Relaxed structures from a DFT study of Mn on C's site in SiC (F-43m); Mn relaxed off the site, like an interstitial beside a vacancy

They can include metastable forms, forms that only their symmetry keeps from distorting, and reference structures, such as a clean host or a free molecule. Many lattices were held, and may come from another functional.

A supercell with the defect (31 C, 1 Mn and 32 Si atoms, charge +1, net moment 2 μB), relaxed in r2SCAN:
64
Lattice="0 8.7081 0 -8.7081 0 0 0 0 8.7081" pbc="T T T"
Si -4.329 0.01 0.011
Si -6.541 6.506 0.011
Mn -7.007 0.476 0.477
C -3.266 1.095 1.096
C -1.053 3.23 1.067
C -5.392 3.337 1.11
C -7.626 5.444 1.096
C -3.258 5.436 1.101
C -5.447 7.624 1.101
C -1.16 7.57 1.11
Si -8.592 2.061 2.062
Si -4.347 2.182 2.183
Si -2.149 4.327 2.173
Si -6.526 4.369 2.193
Si -4.346 6.524 2.196
Si -0.005 6.524 2.183
Si -2.191 8.703 2.193
Si -6.426 8.603 2.446
C -1.053 1.065 3.232
C -7.596 3.23 3.232
C -5.392 1.109 3.338
C -3.252 3.26 3.261
C -5.439 5.446 3.28
C -1.082 5.429 3.261
C -7.64 7.57 3.338
C -3.268 7.616 3.28
Si -2.149 2.172 4.328
Si -8.703 4.327 4.328
Si -6.526 2.192 4.37
Si -4.339 4.35 4.352
Si -6.527 6.502 4.39
Si -2.173 6.516 4.352
Si -4.325 8.704 4.39
Si -0.015 8.703 4.37
C -7.626 1.095 5.445
C -3.258 1.099 5.437
C -5.439 3.279 5.447
C -1.082 3.26 5.43
C -7.63 5.436 5.437
C -3.264 5.442 5.443
C -1.102 7.616 5.447
C -5.442 7.62 5.456
Si -6.541 0.01 6.507
Si -4.346 2.195 6.525
Si -0.004 2.182 6.525
Si -6.527 4.389 6.503
Si -2.173 4.35 6.517
Si -4.353 6.531 6.532
Si -0.018 6.524 6.525
Si -2.212 8.704 6.503
C -5.447 1.1 7.625
C -1.16 1.109 7.571
C -7.64 3.337 7.571
C -3.268 3.279 7.617
C -1.102 5.446 7.617
C -5.442 5.454 7.621
C -7.63 7.624 7.625
C -3.277 7.62 7.621
Si -6.426 2.445 8.604
Si -0.268 8.603 8.605
Si -2.191 2.192 8.704
Si -4.325 4.389 8.705
Si -0.015 4.369 8.704
Si -2.212 6.502 8.705

A supercell with the defect (107 C, 1 Mn and 108 Si atoms, charge +1, net moment 2 μB), relaxed in r2SCAN:
216
Lattice="0 13.0622 0 -13.0622 0 0 0 0 13.0622" pbc="T T T"
Si -8.68 0.013 0.012
Si -4.362 -0.001 -0.001
Si -6.526 2.187 0.001
Si -10.884 6.539 -0.001
Si -6.522 6.544 0
Si -8.708 8.711 0.005
Si -4.367 8.699 0
Si -0.01 8.703 0.001
Si -10.898 10.857 0.013
Si -6.534 10.886 0.005
Mn -11.37 0.484 0.485
C -7.617 1.098 1.098
C -3.27 1.086 1.086
C -1.05 3.227 1.058
C -9.736 3.345 1.105
C -5.442 3.269 1.09
C -11.971 5.447 1.086
C -3.253 5.43 1.087
C -7.598 5.467 1.094
C -9.797 7.624 1.092
C -5.44 7.617 1.092
C -1.092 7.618 1.09
C -11.983 9.794 1.098
C -7.624 9.801 1.096
C -3.29 9.775 1.094
C -1.168 11.913 1.106
C -9.806 11.983 1.1
C -5.447 11.974 1.092
Si -12.944 2.059 2.059
Si -6.526 0.001 2.187
Si -8.696 2.187 2.186
Si -4.353 2.177 2.176
Si -2.15 4.327 2.165
Si -10.876 4.377 2.187
Si -6.523 4.361 2.181
Si -8.702 6.54 2.182
Si -4.346 6.523 2.177
Si 0.001 6.531 2.177
Si -10.886 8.703 2.187
Si -6.528 8.706 2.184
Si -2.183 8.701 2.181
Si -8.703 10.88 2.199
Si -4.363 10.879 2.182
Si -0.01 10.873 2.187
Si -2.199 13.053 2.187
Si -10.778 12.955 2.454
C -1.05 1.058 3.228
C -11.943 3.227 3.227
C -9.736 1.106 3.344
C -5.442 1.09 3.269
C -7.615 3.272 3.272
C -3.251 3.255 3.255
C -5.434 5.44 3.267
C -1.078 5.428 3.255
C -9.79 5.454 3.274
C -11.975 7.618 3.269
C -7.615 7.62 3.272
C -3.263 7.611 3.267
C -9.797 9.791 3.277
C -5.443 9.792 3.272
C -1.095 9.791 3.272
C -11.991 11.913 3.345
C -7.614 11.973 3.277
C -3.277 11.967 3.274
Si -2.15 2.165 4.327
Si -13.05 4.327 4.327
Si -4.341 4.348 4.348
Si -2.171 6.519 4.348
Si -10.876 2.188 4.377
Si -6.523 2.181 4.36
Si -8.704 4.361 4.36
Si -10.883 6.534 4.36
Si -6.524 6.529 4.356
Si -8.702 8.702 4.364
Si -4.352 8.701 4.356
Si -0.004 8.701 4.36
Si -10.879 10.842 4.405
Si -6.525 10.879 4.363
Si -2.184 10.881 4.361
Si -8.665 13.055 4.405
Si -4.356 13.061 4.36
Si -0.01 13.053 4.376
C -11.971 1.086 5.447
C -3.253 1.087 5.43
C -5.434 3.267 5.44
C -1.078 3.255 5.428
C -11.972 5.43 5.43
C -7.615 5.445 5.445
C -3.26 5.437 5.437
C -9.796 7.62 5.449
C -5.44 7.617 5.444
C -1.09 7.611 5.44
C -3.268 9.791 5.445
C -5.443 11.973 5.449
C -7.598 1.094 5.467
C -9.79 3.274 5.454
C -11.979 9.775 5.467
C -7.618 9.795 5.45
C -9.79 11.967 5.458
C -1.097 11.967 5.454
Si -10.884 -0.001 6.539
Si -6.522 0 6.544
Si -8.702 2.183 6.54
Si -4.346 2.178 6.523
Si 0.001 2.177 6.53
Si -2.171 4.348 6.518
Si -10.883 4.36 6.533
Si -6.524 4.356 6.529
Si -8.704 6.533 6.533
Si -4.35 6.527 6.527
Si 0 6.523 6.523
Si -10.885 8.699 6.544
Si -6.528 8.705 6.534
Si -2.179 8.701 6.529
Si -8.703 10.88 6.545
Si -4.356 10.881 6.533
Si -0.005 10.879 6.54
Si -2.183 13.061 6.533
C -9.797 1.092 7.624
C -5.44 1.093 7.618
C -1.092 1.09 7.619
C -11.975 3.269 7.619
C -7.615 3.272 7.62
C -3.263 3.267 7.611
C -9.796 5.449 7.62
C -5.44 5.444 7.617
C -1.09 5.44 7.611
C -11.977 7.617 7.618
C -7.62 7.622 7.623
C -3.267 7.617 7.617
C -9.799 9.797 7.628
C -5.446 9.796 7.623
C -1.095 9.792 7.62
C -11.977 11.974 7.624
C -7.62 11.976 7.628
C -3.272 11.973 7.62
Si -8.708 0.005 8.711
Si -4.367 0 8.699
Si -0.01 0.001 8.703
Si -10.886 2.187 8.703
Si -6.528 2.184 8.705
Si -2.183 2.181 8.7
Si -8.701 4.364 8.702
Si -4.352 4.356 8.701
Si -0.004 4.361 8.7
Si -10.885 6.544 8.699
Si -6.528 6.534 8.705
Si -2.179 6.529 8.701
Si -8.707 8.711 8.711
Si -4.357 8.705 8.705
Si -0.007 8.706 8.705
Si -10.89 10.886 8.711
Si -6.534 10.885 8.711
Si -2.186 10.879 8.702
C -11.983 1.098 9.794
C -7.624 1.096 9.801
C -3.29 1.094 9.775
C -9.797 3.277 9.791
C -5.443 3.272 9.792
C -1.095 3.272 9.792
C -7.618 5.45 9.795
C -3.268 5.445 9.792
C -11.979 5.467 9.775
C -9.799 7.628 9.797
C -5.445 7.622 9.797
C -1.095 7.62 9.792
C -11.981 9.801 9.801
C -7.625 9.802 9.802
C -3.273 9.795 9.795
C -9.802 11.979 9.803
C -5.451 11.976 9.797
C -1.1 11.973 9.791
Si -10.879 4.405 10.842
Si -2.228 13.055 10.842
Si -10.898 0.013 10.857
Si -6.534 0.005 10.885
Si -8.703 2.199 10.88
Si -4.363 2.183 10.879
Si -0.009 2.187 10.873
Si -6.525 4.364 10.878
Si -2.183 4.361 10.881
Si -8.703 6.546 10.88
Si -4.356 6.533 10.881
Si -0.005 6.54 10.879
Si -10.89 8.711 10.885
Si -6.534 8.711 10.884
Si -2.187 8.702 10.879
Si -8.712 10.889 10.889
Si -4.368 10.88 10.88
Si -0.022 10.88 10.88
C -1.167 1.106 11.913
C -11.99 3.345 11.913
C -9.807 1.102 11.984
C -5.447 1.092 11.974
C -7.614 3.277 11.974
C -3.277 3.274 11.967
C -5.443 5.449 11.973
C -9.79 5.458 11.967
C -1.097 5.454 11.967
C -11.977 7.624 11.974
C -7.62 7.628 11.976
C -3.272 7.62 11.973
C -9.802 9.803 11.979
C -5.451 9.797 11.976
C -1.1 9.791 11.974
C -11.986 11.983 11.983
C -7.626 11.979 11.979
C -3.281 11.967 11.967
Si -10.779 2.454 12.956
Si -0.277 12.955 12.955
Si -2.2 2.188 13.053
Si -8.665 4.405 13.056
Si -4.356 4.36 13.06
Si -0.01 4.377 13.053
Si -2.183 6.534 13.06
Si -2.228 10.842 13.056

A supercell with the defect (31 C, 1 Mn and 32 Si atoms, charge +1, net moment 2 μB), relaxed in HSE06 with r2SCAN's correction to the forces for the k-mesh:
64
Lattice="0 8.6873 0 -8.6873 0 0 0 0 8.6873" pbc="T T T"
Si -4.321 0.013 0.012
Si -6.527 6.493 0.011
Mn -6.979 0.461 0.464
C -3.262 1.093 1.096
C -1.051 3.22 1.067
C -5.381 3.332 1.111
C -7.611 5.431 1.095
C -3.253 5.424 1.102
C -5.438 7.607 1.105
C -1.16 7.552 1.111
Si -8.57 2.053 2.054
Si -4.338 2.18 2.178
Si -2.144 4.318 2.168
Si -6.512 4.361 2.189
Si -4.338 6.511 2.192
Si -0.006 6.511 2.178
Si -2.188 8.685 2.189
Si -6.411 8.586 2.445
C -1.052 1.065 3.224
C -7.582 3.22 3.223
C -5.382 1.109 3.332
C -3.247 3.253 3.255
C -5.43 5.434 3.275
C -1.083 5.417 3.255
C -7.626 7.552 3.332
C -3.264 7.599 3.275
Si -2.145 2.169 4.317
Si -8.683 4.318 4.316
Si -4.33 4.343 4.341
Si -2.169 6.504 4.341
Si -4.316 0 4.38
Si -6.512 2.19 4.359
Si -6.513 6.49 4.38
Si -0.017 8.685 4.36
C -7.611 1.093 5.433
C -3.254 1.099 5.425
C -5.429 3.273 5.436
C -1.083 3.253 5.418
C -7.617 5.424 5.425
C -3.26 5.43 5.432
C -5.433 7.604 5.445
C -1.103 7.599 5.436
Si -6.527 0.013 6.493
Si -2.209 0 6.488
Si -4.338 2.193 6.509
Si -0.007 2.18 6.51
Si -2.169 4.343 6.502
Si -6.513 4.383 6.487
Si -4.344 6.518 6.516
Si -0.02 6.511 6.509
C -5.438 1.103 7.61
C -1.161 1.109 7.554
C -7.626 3.332 7.553
C -3.264 3.273 7.601
C -5.433 5.443 7.605
C -1.104 5.434 7.601
C -7.62 7.607 7.61
C -3.273 7.604 7.605
Si -6.41 2.449 8.581
Si -0.273 8.586 8.583
Si -2.187 2.19 8.684
Si -4.315 4.383 8.685
Si -0.017 4.361 8.684
Si -2.208 6.49 8.685

A supercell with the defect (31 C, 1 Mn and 32 Si atoms, charge +1, net moment 2 μB), relaxed in PBEsol with r2SCAN's correction to the forces for the k-mesh:
64
Lattice="0 8.7165 0 -8.7165 0 0 0 0 8.7165" pbc="T T T"
Si -4.331 0.013 0.014
Si -6.549 6.509 0.011
Mn -6.944 0.402 0.407
C -3.273 1.099 1.102
C -1.052 3.229 1.072
C -5.405 3.341 1.117
C -3.264 5.443 1.107
C -7.638 5.45 1.101
C -5.457 7.631 1.105
C -1.162 7.584 1.115
Si -8.599 2.06 2.062
Si -2.196 -0.001 2.196
Si -4.357 2.188 2.187
Si -2.151 4.334 2.177
Si -6.535 4.377 2.197
Si -4.356 6.535 2.2
Si -0.006 6.54 2.185
Si -6.439 8.628 2.437
C -1.054 1.07 3.233
C -7.61 3.229 3.231
C -5.403 1.116 3.345
C -3.259 3.265 3.267
C -1.086 5.438 3.265
C -5.449 5.453 3.287
C -7.652 7.584 3.341
C -3.276 7.626 3.286
Si -2.153 2.179 4.333
Si -8.715 4.334 4.33
Si -4.333 0 4.394
Si -0.017 -0.001 4.375
Si -6.535 2.198 4.376
Si -4.345 4.358 4.357
Si -6.535 6.516 4.393
Si -2.176 6.526 4.356
C -3.267 1.104 5.446
C -1.087 3.265 5.438
C -7.644 5.443 5.443
C -7.639 1.099 5.453
C -5.45 3.285 5.456
C -3.271 5.449 5.45
C -5.451 7.629 5.463
C -1.107 7.626 5.455
Si -6.551 0.013 6.51
Si -2.215 0 6.512
Si -4.358 2.202 6.537
Si -0.007 2.188 6.536
Si -6.536 4.396 6.512
Si -2.178 4.358 6.525
Si -4.359 6.54 6.538
Si -0.021 6.535 6.535
C -5.461 1.101 7.641
C -1.166 1.116 7.582
C -7.654 3.341 7.584
C -3.277 3.285 7.629
C -5.451 5.462 7.63
C -1.108 5.453 7.628
C -7.643 7.631 7.636
C -3.284 7.629 7.63
Si -6.444 2.44 8.623
Si -0.258 8.628 8.618
Si -2.197 2.198 8.714
Si -4.333 4.396 8.715
Si -0.018 4.377 8.714
Si -2.214 6.515 8.715
